Relaxed structures: TiHfCN

In TiHfCN, every Hf atom was replaced by V or Ru. Each began in the structure of TiHfCN, and the atoms and the lattice relaxed within its symmetry.

TiHfCN (P3m1), relaxed in WC (SIESTA):
{"group": "P3m1", "cell": {"a": 3.084, "c": 5.292}, "sites": [["C", "1a", 0, 0, 0.5129], ["Hf", "1b", "1/3", "2/3", 0.2524], ["N", "1a", 0, 0, 0.99], ["Ti", "1c", "2/3", "1/3", 0.7447]]}

TiVCN (P3m1), relaxed in PBEsol (our DFT code):
{"group": "P3m1", "cell": {"a": 2.89, "c": 5.008}, "sites": [["C", "1a", 0, 0, 0.4894], ["N", "1a", 0, 0, 0.0089], ["Ti", "1c", "2/3", "1/3", 0.7458], ["V", "1b", "1/3", "2/3", 0.256]]}

TiVCN (P3m1), relaxed in PBE (VASP):
{"group": "P3m1", "cell": {"a": 2.923, "c": 5.065}, "sites": [["C", "1a", 0, 0, 0.4897], ["N", "1a", 0, 0, 0.0083], ["Ti", "1c", "2/3", "1/3", 0.7448], ["V", "1b", "1/3", "2/3", 0.2572]]}

TiVCN (P3m1), relaxed in r2SCAN (our DFT code):
{"group": "P3m1", "cell": {"a": 2.907, "c": 5.051}, "sites": [["C", "1a", 0, 0, 0.4897], ["N", "1a", 0, 0, 0.0073], ["Ti", "1c", "2/3", "1/3", 0.7448], ["V", "1b", "1/3", "2/3", 0.2583]]}

TiVCN (P3m1), relaxed in WC (SIESTA):
{"group": "P3m1", "cell": {"a": 2.903, "c": 5.032}, "sites": [["C", "1a", 0, 0, 0.49], ["N", "1a", 0, 0, 0.0085], ["Ti", "1c", "2/3", "1/3", 0.7452], ["V", "1b", "1/3", "2/3", 0.2563]]}

TiRuCN (P3m1), unstable to distortion according to a learned potential, relaxed in PBEsol (our DFT code):
{"group": "P3m1", "cell": {"a": 3.174, "c": 5.126}, "sites": [["C", "1a", 0, 0, 0.4583], ["N", "1a", 0, 0, 0.912], ["Ru", "1b", "1/3", "2/3", 0.3503], ["Ti", "1c", "2/3", "1/3", 0.7793]]}

TiRuCN (P3m1), unstable to distortion according to a learned potential, relaxed in r2SCAN (our DFT code):
{"group": "P3m1", "cell": {"a": 3.199, "c": 5.46}, "sites": [["C", "1a", 0, 0, 0.4461], ["N", "1a", 0, 0, 0.9019], ["Ru", "1b", "1/3", "2/3", 0.3707], ["Ti", "1c", "2/3", "1/3", 0.7812]]}

TiRuCN (P3m1), unstable to distortion according to a learned potential, relaxed in WC (SIESTA):
{"group": "P3m1", "cell": {"a": 3.187, "c": 5.106}, "sites": [["C", "1a", 0, 0, 0.461], ["N", "1a", 0, 0, 0.9139], ["Ru", "1b", "1/3", "2/3", 0.3462], ["Ti", "1c", "2/3", "1/3", 0.7789]]}

TiRuCN (P3m1), held on the lattice of TiHfCN, relaxed in PBEsol (our DFT code):
{"group": "P3m1", "cell": {"a": 3.075, "c": 5.269}, "sites": [["C", "1a", 0, 0, 0.4707], ["N", "1a", 0, 0, 0.9377], ["Ru", "1b", "1/3", "2/3", 0.325], ["Ti", "1c", "2/3", "1/3", 0.7666]]}

TiRuCN (P3m1), held on the lattice of TiHfCN, relaxed in r2SCAN (our DFT code):
{"group": "P3m1", "cell": {"a": 3.091, "c": 5.321}, "sites": [["C", "1a", 0, 0, 0.4621], ["N", "1a", 0, 0, 0.921], ["Ru", "1b", "1/3", "2/3", 0.3435], ["Ti", "1c", "2/3", "1/3", 0.7735]]}

TiRuCN (P3m1), held on the lattice of TiHfCN, relaxed in WC (SIESTA):
{"group": "P3m1", "cell": {"a": 3.084, "c": 5.292}, "sites": [["C", "1a", 0, 0, 0.4724], ["N", "1a", 0, 0, 0.939], ["Ru", "1b", "1/3", "2/3", 0.3226], ["Ti", "1c", "2/3", "1/3", 0.7661]]}
